Computed properties of Hf2Co (P-3m1)

This crystal was derived from Ta2Ru (P-3m1) by replacing Ta by Hf, then replacing Ru by Co.

Our DFT code relaxed the cell in PBEsol, with our DFT code's soft PAW datasets, plane waves to 420 eV, Gaussian smearing of 0.1 eV. A copy was also relaxed with MS1 (VASP) and optB88-vdW (VASP).

Computing times, on virtual CPUs of a shared AMD EPYC server
Method | k-points | One run
PBEsol (our DFT code) | 10×10×7 | 40 s on 1 CPU
optB88-vdW (VASP) | 10×10×7 | not given
MS1 (VASP) | 10×10×7 | not given
r2SCAN (GPAW) | 10×10×7 | not given
HSE06 (our DFT code) | 8×8×6 | 42 s on 8 CPUs
One run is the wall time to compute the 6-atom cell from scratch, at fixed geometry with those k-points, plus any analysis of its bands, orbitals and charges, which differs between methods.

A machine-learned potential finds that this structure, once disturbed, distorts and gains at least 269 meV per atom. The properties listed below are for a state with no moment on Co. MS1 is a meta-GGA “made simple”, with one fitted parameter. The density of states is a broadened average over interpolated bands, and can be 20% or more from the value at the Fermi level itself.

Trigonal, P-3m1 (No. 164), with a = 4.444 Å, c = 6.057 Å
Co 2d (2/3, 1/3, 0.255)
Hf 1a (0, 0, 0), 1b (0, 0, 1/2), 2d (1/3, 2/3, 0.220)

At 0 K, PBEsol finds it unstable against strain. r2SCAN in the program GPAW and the hybrid HSE06 in our DFT code relax the crystal into a higher symmetry, or very nearly so.

Property | PBEsol | MS1 | optB88-vdW
Formation energy (eV/atom) | −0.038 | −0.013 | −0.070
Volume per atom (Å³) | 17.26 | 17.31 | 17.75
Density of states at E_F (states/eV per atom) | 1.16 | 0.95 | 1.17
Highest phonon at Γ (cm⁻¹) | 168 | n/a | n/a

It has no band gap in PBEsol, and the states at the Fermi level are mainly Hf d and Co d. The machine-learned potential SevenNet-l3i5 has no result, as it relaxes the crystal to another structure.